Crystal record: Ca3Ga2O5Cl2 (I4/mmm)

The starting structure is that of Sr3Fe2O5Cl2 (I4/mmm), with Sr replaced by Ca and Fe replaced by Ga.

Method
PBE+D3(BJ): plane-wave DFT (VASP), gave the structure
SevenNet-0+D3(BJ): machine-learned potential, relaxed for itself
r2SCAN+rVV10: meta-GGA DFT (VASP), at the PBE+D3(BJ) geometry

Computing times, on virtual CPUs of a shared server
Method | k-points | One run
PBE+D3(BJ) (VASP) | 7×7×7 | 5.9 min on 1 CPU
r2SCAN+rVV10 (VASP) | 7×7×7 | 6.2 min on 4 CPUs
SevenNet-0+D3(BJ) | n/a | under 1 s on 1 CPU
One run is the wall time to compute the 12-atom cell from scratch, at fixed geometry with those k-points, plus any analysis of its bands, orbitals and charges, which differs between methods.

A machine-learned potential finds that this structure, once disturbed, distorts and gains at least 16 meV per atom.

Structure
The crystal is tetragonal (I4/mmm). Its primitive cell in POSCAR format:
Ca3Ga2O5Cl2
1.0
-2.7078 0 2.7078
-2.7078 0 -2.7078
0 -11.5714 2.7078
O Cl Ca Ga
5 2 3 2
Direct
0.4062 0.0938 0.1875
0.9062 0.5938 0.1875
0.5938 0.9062 0.8125
0 0 0
0.0938 0.4062 0.8125
0.2056 0.7944 0.5888
0.7944 0.2056 0.4112
0.6564 0.3436 0.6872
0.3436 0.6564 0.3128
0.5 0.5 0
0.9188 0.0812 0.1625
0.0812 0.9188 0.8375

Properties
Property | PBE+D3(BJ) | SevenNet-0+D3(BJ) | r2SCAN+rVV10
Band gap (eV) | 2.58 | n/a | 3.26
Formation energy (eV/atom) | −2.460 | −2.510 | n/a
Volume per atom (Å³) | 14.14 | 14.02 | n/a
Bulk modulus (GPa) | n/a | 83 | n/a

In PBE+D3(BJ) the gap is indirect; the valence edge is mainly O p; the conduction edge is mainly Ga s and O s.

Stability
At 0 K, PBE+D3(BJ) finds it unstable, with imaginary vibration at the zone centre (down to 65i cm⁻¹).